Crystal record: Zn2Ag3 (C2/m)

This crystal was modelled from Au2Ag3 (C2/m) by replacing Au by Zn.

Method
r2SCAN: meta-GGA DFT (our DFT code), gave the structure
PBEsol: plane-wave DFT (our DFT code), relaxed for itself
MACE-MPA-0: machine-learned potential, relaxed for itself

Computing times, on virtual CPUs of a shared Intel Xeon server
Method | k-points | One run
r2SCAN (our DFT code) | 12×12×9 | 3.5 min on 2 CPUs
r2SCAN (VASP) | 12×12×9 | not given
PBEsol (our DFT code) | 12×12×9 | 3.4 min on 1 CPU
r2SCAN+SOC (our DFT code) | 12×12×9 | 3.9 min on 4 CPUs
HSE06 (our DFT code) | 10×10×7 | 2.7 min on 8 CPUs
HSE12s (our DFT code) | 10×10×7 | 2 min on 8 CPUs
MACE-MPA-0 | n/a | under 1 s on 1 CPU
One run is the wall time to compute the 5-atom cell from scratch, at fixed geometry with those k-points, plus any analysis of its bands, orbitals and charges, which differs between methods.

The density of states is a broadened average over interpolated bands, and can be 20% or more from the value at the Fermi level itself. A review of the runs doubts the density of states from HSE06 (our DFT code) and HSE12s (our DFT code), as the k-mesh, or the interpolation on it, may be too coarse.

Structure
{"space_group": "C2/m (No. 12)", "abc_angstrom": [8.437, 4.131, 5.903], "angles": [90, 129.33, 90], "sites": [["Ag", "2a", 0, 0, 0], ["Ag", "4i", 0.2076, 0, 0.6243], ["Zn", "4i", 0.4081, 0, 0.2132]]}

Stability
At 0 K, MACE-MPA-0 finds almost no stiffness against one strain.

Properties
Property | Method and value
Formation energy (eV/atom) | r2SCAN gives −0.023, PBEsol gives −0.057, MACE-MPA-0 gives −0.046
Volume per atom (Å³) | r2SCAN gives 15.91, PBEsol gives 15.51, MACE-MPA-0 gives 16.57
Density of states within 0.4 eV of E_F (states/eV per atom) | r2SCAN gives 0.24, PBEsol gives 0.25

It has no band gap in r2SCAN. It has none in HSE06 or HSE12s either.